Relaxed structures from a DFT study of interstitial N in GeAsSe (Pnna)

They can include metastable forms and reference structures, such as a clean host or a free molecule. Learned potentials proposed many of the starting structures, and made any amorphous part.

A periodic cell (As16Ge16NSe16, charge -1), relaxed in DD-RSH-CAM:
49
Lattice="10.1717 0 0 0 10.1885 0 0 0 11.9088" pbc="T T T"
Se 2.127 1.529 1.307
As 9.797 4.23 1.335
Se 0.35 8.598 1.286
Se 5.45 8.608 1.27
Se 7.273 1.597 1.356
As 3.08 5.878 1.52
As 8.026 5.915 1.474
As 4.767 4.11 1.562
Ge 1.236 10.144 2.826
Ge 6.359 10.178 2.787
Ge 3.552 2.487 2.95
Ge 4.1 7.6 2.933
Ge 9.105 7.602 2.9
Ge 8.767 2.553 2.99
Ge 1.28 5.052 2.998
Ge 6.423 5.02 3.143
As 4.648 0.827 4.38
As 9.711 0.771 4.434
As 2.941 9.226 4.367
As 7.979 9.216 4.375
Se 0.366 6.61 4.519
Se 2.11 3.475 4.555
Se 5.517 6.66 4.586
Se 7.282 3.46 4.66
Se 7.938 6.774 7.129
Se 2.717 6.471 7.233
Se 4.651 3.475 7.335
As 7.179 0.945 7.429
Se 9.921 3.703 7.366
As 0.358 9.43 7.385
As 5.413 9.398 7.415
As 2.124 0.988 7.56
Ge 8.978 5.4 8.729
Ge 3.742 5.054 8.832
Ge 1.266 7.596 8.752
Ge 6.531 7.724 8.801
Ge 6.155 2.589 8.946
Ge 8.84 0.047 9.014
Ge 1.027 2.612 9.055
Ge 3.751 10.142 9.114
N 0.09 6.423 9.585
As 7.281 4.39 10.312
As 5.477 6.063 10.261
As 2.395 3.969 10.543
Se 2.756 8.372 10.457
Se 7.854 8.707 10.496
Se 4.846 1.459 10.593
Se 9.662 1.628 10.567
As 0.979 5.911 11.152

A periodic cell (As16Ge16NSe16, charge -2, net moment 1 μB), relaxed in DD-RSH-CAM:
49
Lattice="10.1717 0 0 0 10.1885 0 0 0 11.9088" pbc="T T T"
As 3.176 5.423 0.875
Se 7.349 1.383 1.295
As 4.934 3.893 1.44
Se 5.213 8.484 1.362
Se 0.3 8.72 1.367
Se 2.035 1.654 1.473
As 8.128 5.986 1.495
As 10.008 4.396 1.551
N 2.72 6.38 2.419
Ge 6.277 10.104 2.798
Ge 8.8 2.5 2.887
Ge 1.214 0.008 2.952
Ge 3.616 2.563 2.992
Ge 6.404 5.054 3.008
Ge 9.089 7.679 2.974
Ge 3.886 7.603 3.121
Ge 1.4 5.379 3.217
As 4.65 0.854 4.441
As 7.924 9.253 4.438
As 9.653 0.807 4.53
Se 7.317 3.496 4.511
As 2.897 9.318 4.532
Se 2.323 3.709 4.637
Se 5.463 6.571 4.589
Se 0.279 6.817 4.713
Se 9.698 3.497 7.241
Se 4.749 3.506 7.321
Se 2.909 6.7 7.259
Se 8.052 6.666 7.304
As 0.395 9.329 7.409
As 2.139 0.869 7.458
As 7.219 0.931 7.515
As 5.502 9.349 7.467
Ge 1.017 2.548 8.83
Ge 3.801 5.12 8.757
Ge 8.887 5.067 8.818
Ge 1.45 7.638 8.915
Ge 6.583 7.651 8.887
Ge 6.116 2.552 9.009
Ge 8.911 10.183 9.046
Ge 3.795 10.175 9.078
As 2.136 4.158 10.301
As 7.156 4.282 10.422
As 0.435 5.899 10.391
As 5.442 6.046 10.37
Se 9.813 1.596 10.523
Se 2.951 8.547 10.549
Se 8.003 8.603 10.544
Se 4.686 1.548 10.614

A periodic cell (As16Ge16NSe16, charge -3), relaxed in DD-RSH-CAM:
49
Lattice="10.1717 0 0 0 10.1885 0 0 0 11.9088" pbc="T T T"
Se 7.205 1.563 1.179
As 5.024 4.069 1.242
Se 5.493 8.685 1.222
Se 1.918 1.652 1.397
As 9.734 4.296 1.422
As 3.196 5.7 1.383
As 8.074 6.066 1.464
Se 0.471 8.658 1.496
Ge 6.342 0.067 2.758
Ge 8.81 2.403 2.798
Ge 3.382 2.919 2.827
N 2.646 4.677 2.8
Ge 4.062 7.63 2.781
Ge 6.439 5.056 2.975
Ge 9.161 7.608 3
Ge 1.218 0.106 3.052
Ge 0.926 4.637 3.453
As 4.659 1.126 4.24
As 3.126 9.388 4.321
Se 7.334 3.468 4.441
As 7.904 9.198 4.376
Se 5.399 6.575 4.459
As 9.626 0.751 4.707
Se 0.276 6.541 4.697
Se 1.696 2.915 4.877
As 0.482 9.48 7.06
Se 9.757 3.545 7.338
Se 4.701 3.568 7.337
Se 8.052 6.603 7.29
As 2.264 0.929 7.441
As 7.147 0.948 7.437
Se 2.744 6.698 7.39
As 5.484 9.306 7.48
Ge 3.742 5.15 8.815
Ge 8.983 10.168 8.779
Ge 1.094 2.541 8.878
Ge 8.943 5.102 8.913
Ge 6.631 7.641 8.869
Ge 6.103 2.571 8.969
Ge 1.28 7.764 9.074
Ge 3.803 10.114 9.124
As 5.478 6.046 10.341
Se 9.844 1.451 10.419
As 2.171 4.124 10.42
As 7.163 4.274 10.406
Se 8.157 8.615 10.392
Se 4.737 1.527 10.603
As 0.453 5.834 10.557
Se 3.081 8.481 10.636

A periodic cell (As16Ge16NSe16, net moment 1 μB), relaxed in HSE06:
49
Lattice="10.1717 0 0 0 10.1885 0 0 0 11.9088" pbc="T T T"
Se 2.141 1.573 1.327
Se 7.234 1.609 1.35
Se 0.366 8.579 1.333
Se 5.442 8.573 1.293
As 4.716 4.187 1.604
As 9.761 4.181 1.632
As 2.976 5.902 1.605
As 8.043 5.918 1.591
Ge 1.241 10.181 2.819
Ge 6.337 10.165 2.784
Ge 3.574 2.509 2.975
Ge 8.634 2.52 3.041
Ge 4.048 7.631 2.964
Ge 9.131 7.62 2.978
Ge 1.28 5.065 3.197
Ge 6.368 5.074 3.197
As 4.671 0.844 4.395
As 9.729 0.833 4.427
As 2.928 9.288 4.384
As 7.988 9.274 4.383
Se 0.373 6.681 4.646
Se 5.456 6.702 4.632
Se 2.188 3.457 4.651
Se 7.244 3.491 4.7
Se 7.912 6.788 7.14
Se 2.841 6.536 7.249
Se 4.695 3.461 7.35
Se 9.957 3.664 7.293
As 0.353 9.418 7.407
As 7.186 0.893 7.468
As 5.428 9.335 7.46
As 2.133 0.94 7.555
Ge 8.99 5.353 8.635
Ge 1.319 7.61 8.726
Ge 3.805 5.06 8.83
Ge 6.556 7.698 8.875
Ge 1.041 2.593 9.008
Ge 6.178 2.551 8.966
Ge 8.855 0.026 9.053
Ge 3.766 10.132 9.116
N 0.154 6.359 9.474
As 7.355 4.348 10.295
As 5.537 6.002 10.3
As 2.425 3.926 10.503
Se 2.722 8.455 10.487
Se 7.914 8.674 10.547
Se 4.849 1.43 10.622
Se 9.68 1.654 10.55
As 0.837 5.733 11.072

A periodic cell (As16Ge16NSe16, net moment 1 μB), relaxed in DD-RSH-CAM:
49
Lattice="10.1717 0 0 0 10.1885 0 0 0 11.9088" pbc="T T T"
Se 2.139 1.574 1.327
Se 7.232 1.61 1.349
Se 0.368 8.58 1.332
Se 5.443 8.574 1.29
As 4.717 4.184 1.597
As 9.762 4.18 1.626
As 2.975 5.902 1.597
As 8.043 5.918 1.584
Ge 1.242 10.181 2.82
Ge 6.337 10.165 2.784
Ge 3.573 2.509 2.975
Ge 8.633 2.52 3.042
Ge 4.05 7.63 2.962
Ge 9.133 7.619 2.978
Ge 1.28 5.064 3.197
Ge 6.368 5.073 3.196
As 4.671 0.843 4.4
As 9.728 0.832 4.434
As 2.928 9.285 4.391
As 7.987 9.272 4.389
Se 0.374 6.681 4.648
Se 5.457 6.701 4.632
Se 2.189 3.459 4.653
Se 7.244 3.493 4.702
Se 7.916 6.789 7.139
Se 2.838 6.533 7.247
Se 4.694 3.461 7.35
Se 9.957 3.67 7.293
As 0.352 9.413 7.399
As 7.186 0.894 7.463
As 5.427 9.333 7.453
As 2.133 0.939 7.552
Ge 8.998 5.36 8.639
Ge 1.316 7.604 8.725
Ge 3.805 5.061 8.83
Ge 6.558 7.699 8.874
Ge 1.038 2.594 9.008
Ge 6.178 2.552 8.968
Ge 8.856 0.026 9.052
Ge 3.766 10.13 9.117
N 0.155 6.363 9.474
As 7.36 4.349 10.303
As 5.538 6.004 10.305
As 2.421 3.93 10.509
Se 2.72 8.451 10.487
Se 7.917 8.673 10.549
Se 4.848 1.43 10.625
Se 9.678 1.654 10.552
As 0.829 5.739 11.067
